Magnetic moments of YCr3Ga2 (P6/mmm)

The starting structure is that of TbCo3Ga2 (P6/mmm), with Co replaced by Cr, and Tb replaced by Y.

Method
VASP relaxed the atoms and the lattice in PBE, with PBE PAW potentials (Cr_pv, Ga_d, Y_sv), a 520 eV cutoff, Gaussian smearing of 0.1 eV and 4×4×6 k-points along the computed cell's own vectors. The spins are collinear and spin–orbit coupling is left out, so no moment has an orbital part. An atom's moment is the part within a sphere round it, so the atoms' moments needn't add up to the cell's. In a test, such moments on V to Ni lay typically 0.2 to 0.4 μB from measured ordered moments. In a test, a search of spin orders like the one below ended with antiparallel spins for three in four known antiferromagnets, and with parallel ones for seven in eight ferromagnets.

Computing times, on virtual CPUs of a shared Intel Xeon server
Method | k-points | Work | Runs | Total CPU time
PBE (VASP) | 4×4×6 | 1 cell of 18 atoms, relaxed | 6 | 6 h
A total includes any relaxation, mostly from another method's geometry, and further runs for band edges, spin states, other properties or references, whose cells and meshes can differ.

The PBE formation energy is against the pure elements, each relaxed by the same method, and has no fitted corrections. In a test on known compounds, such values lay typically 0.05 eV per atom from measured enthalpies, and over 0.18 in one case of ten. It doesn't show whether the crystal is stable against other compounds.

Results
Net spin moment of the 18-atom cell: PBE gives 10.42 μB
Formation energy: PBE gives 0.008 eV/atom
Volume: PBE gives 16.92 Å³ per atom

In PBE the state given has antiparallel spins that don't cancel, and no gap or one of under 0.1 eV. Its spins started with sizes of 3 μB on Cr. The crystal was first relaxed from a start with parallel spins, and two other patterns of signs were then tried at that geometry. The first state is the one given. The nearest other had antiparallel spins that don't cancel, with a net moment of 6.20 μB for this cell, and lay 35 meV per atom of Cr above it. An order that wasn't tried may lie lower. The relaxation kept the symmetry of the atoms and their starting spins. Any distortions of under 0.02 Å were then averaged out.

Structure
The crystal is hexagonal (P6/mmm). Its 18-atom cell in POSCAR format:
YCr3Ga2
1.0
9.0577 0 0
-4.5288 7.8442 0
0 0 4.2854
Cr Ga Y
9 6 3
Direct
0.1936 0.3872 0
0.6128 0.8064 0
0.1936 0.8064 0
0.8064 0.6128 0
0.8064 0.1936 0
0.3872 0.1936 0
0.5 0 0
0 0.5 0
0.5 0.5 0
0.6873 0 0.5
0 0.6873 0.5
0.3127 0.3127 0.5
0.3127 0 0.5
0 0.3127 0.5
0.6873 0.6873 0.5
0.3333 0.6667 0.5
0.6667 0.3333 0.5
0 0 0

Spin moments in μB, in the same order of atoms:
PBE: 2.50 2.50 2.50 2.50 2.50 2.50 −1.75 −1.75 −1.75 −0.02 −0.02 −0.02 −0.02 −0.02 −0.02 0.03 0.03 0.09